Relaxed structures: TlGaS2

Biaxial strain was applied to a sheet of TlGaS2 in its plane. Positive strain is tensile. Only the atoms relaxed in the strained cells.

A sheet of TlGaS2, relaxed in PBEsol (VASP):
4
Lattice="3.7316 0 0 -1.8658 3.2317 0 0 0 17.9954" pbc="T T F"
S 0 2.154 6.494
Ga 1.866 1.077 7.507
Tl 1.866 1.077 10.114
S 0 2.154 11.473

A sheet of TlGaS2, relaxed in LDA (GPAW):
4
Lattice="3.6966 0 0 -1.8483 3.2013 0 0 0 17.9954" pbc="T T F"
S 0 2.134 6.508
Ga 1.848 1.067 7.531
Tl 1.848 1.067 10.1
S 0 2.134 11.448

A sheet of TlGaS2, relaxed in r2SCAN (GPAW):
4
Lattice="3.7625 0 0 -1.8812 3.2584 0 0 0 17.9954" pbc="T T F"
S 0 2.172 6.501
Ga 1.881 1.086 7.506
Tl 1.881 1.086 10.116
S 0 2.172 11.464

A sheet of TlGaS2, -1% biaxial strain in its plane, relaxed in PBEsol (VASP):
4
Lattice="3.6944 0 0 -1.8472 3.1995 0 0 0 17.9954" pbc="T T F"
S 0 2.133 6.477
Ga 1.847 1.066 7.507
Tl 1.847 1.066 10.111
S 0 2.133 11.493

A sheet of TlGaS2, -1% biaxial strain in its plane, relaxed in LDA (GPAW):
4
Lattice="3.6599 0 0 -1.8299 3.1695 0 0 0 17.9954" pbc="T T F"
S 0 2.113 6.49
Ga 1.83 1.057 7.532
Tl 1.83 1.057 10.097
S 0 2.113 11.468

A sheet of TlGaS2, +1% biaxial strain in its plane, relaxed in PBEsol (VASP):
4
Lattice="3.7691 0 0 -1.8845 3.2641 0 0 0 17.9954" pbc="T T F"
S 0 2.176 6.511
Ga 1.885 1.088 7.506
Tl 1.885 1.088 10.117
S 0 2.176 11.454

A sheet of TlGaS2, +1% biaxial strain in its plane, relaxed in LDA (GPAW):
4
Lattice="3.7338 0 0 -1.8669 3.2336 0 0 0 17.9954" pbc="T T F"
S 0 2.156 6.527
Ga 1.867 1.078 7.531
Tl 1.867 1.078 10.102
S 0 2.156 11.427

A sheet of TlGaS2, +2% biaxial strain in its plane, relaxed in PBEsol (VASP):
4
Lattice="3.8064 0 0 -1.9032 3.2964 0 0 0 17.9954" pbc="T T F"
S 0 2.198 6.529
Ga 1.903 1.099 7.506
Tl 1.903 1.099 10.12
S 0 2.198 11.434

A sheet of TlGaS2, +2% biaxial strain in its plane, relaxed in LDA (GPAW):
4
Lattice="3.7708 0 0 -1.8854 3.2656 0 0 0 17.9954" pbc="T T F"
S 0 2.177 6.546
Ga 1.885 1.089 7.531
Tl 1.885 1.089 10.105
S 0 2.177 11.407

A sheet of TlGaS2, +2% biaxial strain in its plane, relaxed in r2SCAN (GPAW):
4
Lattice="3.8377 0 0 -1.9189 3.3236 0 0 0 17.9954" pbc="T T F"
S 0 2.216 6.537
Ga 1.919 1.108 7.505
Tl 1.919 1.108 10.121
S 0 2.216 11.424
